Ni3CoPt (P3m1)

This crystal was built from Ru3CoAg (P3m1; itself made from Pt2Al3 by substitution) by replacing Ag by Pt, then replacing Ru by Ni.

We optimised the atoms and lattice with plane-wave PBEsol in VASP, keeping the symmetry. For comparison we relaxed it with the machine-learned potential PET-OMat-S.

Computing times, on virtual CPUs of a shared server
Method | k-points | One run
PBEsol (VASP) | 10×10×7 | 3.6 min on 1 CPU
PET-OMat-S | n/a | under 1 s on 1 CPU
One run is the wall time to compute the 5-atom cell from scratch, at fixed geometry with those k-points, plus any analysis of its bands, orbitals and charges, which differs between methods.

The density of states is a broadened average over interpolated bands, and can be 20% or more from the value at the Fermi level itself. Bulk Ni3CoPt was computed with parallel spins. At its relaxed geometry under PBEsol, one antiparallel start ends about 40 meV per magnetic atom higher, and no other order was tried.

The crystal is trigonal (P3m1). Its primitive cell in extended XYZ format, in Å:
5
Lattice="3.8625 0 0 -1.9313 3.345 0 0 0 4.8804" pbc="T T T"
Co 0 2.23 0.423
Ni 0 0 0.761
Ni 0 2.23 2.805
Ni 1.931 1.115 1.685
Pt 1.931 1.115 4.087

At 0 K, PET-OMat-S finds no imaginary vibration in a supercell of 40 atoms. In PBEsol it is unstable against its elements.

Property | PBEsol | PET-OMat-S
Formation energy (eV/atom) | 0.238 | 0.200
Spin moment per atom (μB) | 0.87 | n/a
Volume per atom (Å³) | 12.61 | 13.18
Bulk modulus (GPa) | n/a | 170
Density of states at E_F (states/eV per atom) | 1.17 | n/a

It has no band gap in PBEsol, and the states at the Fermi level are mainly Ni d and Co d.